Relaxed structures: PdTe

The amount of Bi in PdTe was varied, by putting it in place of one Pd atom in cells of 48, 32 and 16 atoms. In each cell the atoms and the lattice relaxed.

Bi substituting for Pd in PdTe (P63/mmc), 4.17% Bi, relaxed in r2SCAN:
{"group": "R-3", "cell": {"a": 14.588, "c": 17.378}, "sites": [["Bi", "3a", 0, 0, 0], ["Pd", "3b", 0, 0, 0.5], ["Pd", "6c", 0, 0, 0.1713], ["Pd", "6c", 0, 0, 0.3347], ["Pd", "9d", 0, 0.5, 0.5], ["Pd", "9e", 0, 0.5, 0], ["Pd", "18f", 0.002, 0.5006, 0.3336], ["Pd", "18f", 0.0052, 0.5053, 0.1645], ["Te", "18f", 0.0003, 0.1677, 0.252], ["Te", "18f", 0.0008, 0.1662, 0.5825], ["Te", "18f", 0.001, 0.6647, 0.2546], ["Te", "18f", 0.0019, 0.823, 0.0933]]}

Bi substituting for Pd in PdTe (P63/mmc), 4.17% Bi, relaxed in PBEsol:
{"group": "R-3", "cell": {"a": 14.514, "c": 16.968}, "sites": [["Bi", "3a", 0, 0, 0], ["Pd", "3b", 0, 0, 0.5], ["Pd", "6c", 0, 0, 0.1701], ["Pd", "6c", 0, 0, 0.3342], ["Pd", "9d", 0, 0.5, 0.5], ["Pd", "9e", 0, 0.5, 0], ["Pd", "18f", 0.0014, 0.5006, 0.3336], ["Pd", "18f", 0.0056, 0.5055, 0.165], ["Te", "18f", 0.0007, 0.1678, 0.2513], ["Te", "18f", 0.0009, 0.166, 0.5831], ["Te", "18f", 0.0012, 0.6655, 0.2539], ["Te", "18f", 0.0022, 0.8219, 0.0928]]}

Bi substituting for Pd in PdTe (P63/mmc), 4.17% Bi, relaxed in HSE06:
{"group": "R-3", "cell": {"a": 14.51, "c": 17.266}, "sites": [["Bi", "3a", 0, 0, 0], ["Pd", "3b", 0, 0, 0.5], ["Pd", "6c", 0, 0, 0.1716], ["Pd", "6c", 0, 0, 0.335], ["Pd", "9d", 0, 0.5, 0.5], ["Pd", "9e", 0, 0.5, 0], ["Pd", "18f", 0.0004, 0.4995, 0.3335], ["Pd", "18f", 0.0053, 0.5067, 0.1646], ["Te", "18f", 0, 0.168, 0.2529], ["Te", "18f", 0.001, 0.6649, 0.2565], ["Te", "18f", 0.0013, 0.1666, 0.5819], ["Te", "18f", 0.0021, 0.8238, 0.095]]}

Bi substituting for Pd in PdTe (P63/mmc), 6.25% Bi, relaxed in r2SCAN:
{"group": "P-3m1", "cell": {"a": 8.444, "c": 11.665}, "sites": [["Bi", "1a", 0, 0, 0], ["Pd", "1b", 0, 0, 0.5], ["Pd", "2c", 0, 0, 0.2558], ["Pd", "3e", 0, 0.5, 0], ["Pd", "3f", 0, 0.5, 0.5], ["Pd", "6i", 0.0096, 0.5048, 0.7451], ["Te", "2d", "1/3", "2/3", 0.3912], ["Te", "2d", "1/3", "2/3", 0.882], ["Te", "6i", 0.1674, 0.3349, 0.6246], ["Te", "6i", 0.1775, 0.3551, 0.1405]]}

Bi substituting for Pd in PdTe (P63/mmc), 6.25% Bi, relaxed in PBEsol:
{"group": "P-3m1", "cell": {"a": 8.41, "c": 11.366}, "sites": [["Bi", "1a", 0, 0, 0], ["Pd", "1b", 0, 0, 0.5], ["Pd", "2c", 0, 0, 0.2544], ["Pd", "3e", 0, 0.5, 0], ["Pd", "3f", 0, 0.5, 0.5], ["Pd", "6i", 0.0081, 0.504, 0.7457], ["Te", "2d", "1/3", "2/3", 0.3888], ["Te", "2d", "1/3", "2/3", 0.8801], ["Te", "6i", 0.1672, 0.3344, 0.6244], ["Te", "6i", 0.1786, 0.3571, 0.1399]]}

Bi substituting for Pd in PdTe (P63/mmc), 6.25% Bi, relaxed in HSE06:
{"group": "P-3m1", "cell": {"a": 8.408, "c": 11.576}, "sites": [["Bi", "1a", 0, 0, 0], ["Pd", "1b", 0, 0, 0.5], ["Pd", "2c", 0, 0, 0.2553], ["Pd", "3e", 0, 0.5, 0], ["Pd", "3f", 0, 0.5, 0.5], ["Pd", "6i", 0.0139, 0.5069, 0.7459], ["Te", "2d", "1/3", "2/3", 0.3957], ["Te", "2d", "1/3", "2/3", 0.8897], ["Te", "6i", 0.1679, 0.3358, 0.6253], ["Te", "6i", 0.1773, 0.3546, 0.1437]]}

Bi substituting for Pd in PdTe (P63/mmc), 12.5% Bi, relaxed in r2SCAN:
{"group": "C2/m", "cell": {"a": 11.724, "b": 8.313, "c": 9.219, "beta": 123.34}, "sites": [["Bi", "2a", 0, 0, 0], ["Pd", "2b", 0, 0.5, 0], ["Pd", "4f", 0.25, 0.25, 0.5], ["Pd", "4h", 0, 0.2524, 0.5], ["Pd", "4i", 0.2273, 0.5, 0.9685], ["Te", "4i", 0.0474, 0.5, 0.3322], ["Te", "4i", 0.0724, 0, 0.3738], ["Te", "8j", 0.2354, 0.2628, 0.1809]]}

Bi substituting for Pd in PdTe (P63/mmc), 12.5% Bi, relaxed in PBEsol:
{"group": "C2/m", "cell": {"a": 11.404, "b": 8.302, "c": 9.127, "beta": 123.16}, "sites": [["Bi", "2a", 0, 0, 0], ["Pd", "2b", 0, 0.5, 0], ["Pd", "4f", 0.25, 0.25, 0.5], ["Pd", "4h", 0, 0.2513, 0.5], ["Pd", "4i", 0.23, 0.5, 0.9687], ["Te", "4i", 0.0457, 0.5, 0.3317], ["Te", "4i", 0.0714, 0, 0.3725], ["Te", "8j", 0.236, 0.2661, 0.1824]]}

Bi substituting for Pd in PdTe (P63/mmc), 12.5% Bi, relaxed in HSE06:
{"group": "C2/m", "cell": {"a": 11.675, "b": 8.242, "c": 9.154, "beta": 123.01}, "sites": [["Bi", "2a", 0, 0, 0], ["Pd", "2b", 0, 0.5, 0], ["Pd", "4f", 0.25, 0.25, 0.5], ["Pd", "4h", 0, 0.2547, 0.5], ["Pd", "4i", 0.2308, 0.5, 0.974], ["Te", "4i", 0.0519, 0.5, 0.3336], ["Te", "4i", 0.0722, 0, 0.3747], ["Te", "8j", 0.2379, 0.2611, 0.181]]}
